Relaxed structures: LiF

One point defect at a time was put into LiF: Li vacancy; F vacancy. The perfect cell has 54 atoms. Its lattice was held, and the atoms relaxed.

A neutral Li vacancy in LiF (Fm-3m), 54-atom cell, spin-polarized, relaxed in r2SCAN:
53
Lattice="0 5.9856 5.9856 5.9856 0 5.9856 5.9856 5.9856 0" pbc="T T T"
Li 0.005 1.943 1.94
F 1.997 1.991 1.983
F 3.993 3.989 1.983
F 5.99 5.979 2.081
Li 2 1.996 3.983
F 3.994 1.992 3.979
F 1.997 3.989 3.978
Li 3.991 3.993 3.973
F 5.99 3.988 3.982
F 3.994 5.984 3.981
Li 5.989 5.983 4.002
F 7.978 5.985 3.982
F 5.987 7.977 3.983
Li 4.023 1.962 5.97
F 5.991 2.08 5.974
Li 1.953 4.028 5.978
F 3.994 3.987 5.972
Li 5.991 4.003 5.972
F 7.98 3.991 5.974
F 2.09 5.984 5.973
Li 4.012 5.982 5.97
F 5.985 5.981 5.975
Li 7.958 5.985 5.975
F 9.882 5.987 5.975
F 3.994 7.977 5.974
Li 5.985 7.957 5.979
F 7.979 7.977 5.974
F 5.986 9.881 5.975
Li 1.96 5.986 7.929
Li 5.991 5.984 7.946
Li 10.018 5.986 7.928
Li 5.987 10.009 7.935
Li 4.001 3.991 7.967
F 5.987 3.989 7.966
Li 7.983 3.991 7.97
F 3.996 5.983 7.965
F 7.98 5.983 7.968
Li 3.99 7.976 7.969
F 5.99 7.977 7.968
Li 7.991 7.982 7.98
F 9.98 7.977 7.968
F 7.985 9.974 7.969
F 5.988 5.982 9.868
Li 5.986 4.021 10.001
Li 4.039 5.983 10.007
Li 7.94 5.983 10.004
Li 5.987 7.937 10.004
F 7.982 7.976 9.964
Li 9.979 7.979 9.963
Li 7.987 9.979 9.961
F 9.977 9.974 9.962
Li 7.946 7.941 11.959
Li 10.019 10.018 11.96

A neutral F vacancy in LiF (Fm-3m), 54-atom cell, spin-polarized, relaxed in r2SCAN:
{"group": "Fm-3m", "cell": {"a": 11.971}, "sites": [["F", "24e", 0, 0, 0.1665], ["F", "32f", 0.1666, 0.1666, 0.1666], ["F", "48i", 0, 0.1672, 0.3328], ["Li", "4a", 0, 0, 0], ["Li", "24e", 0, 0, 0.3303], ["Li", "32f", 0.1666, 0.1666, 0.3334], ["Li", "48h", 0, 0.1668, 0.1668]]}
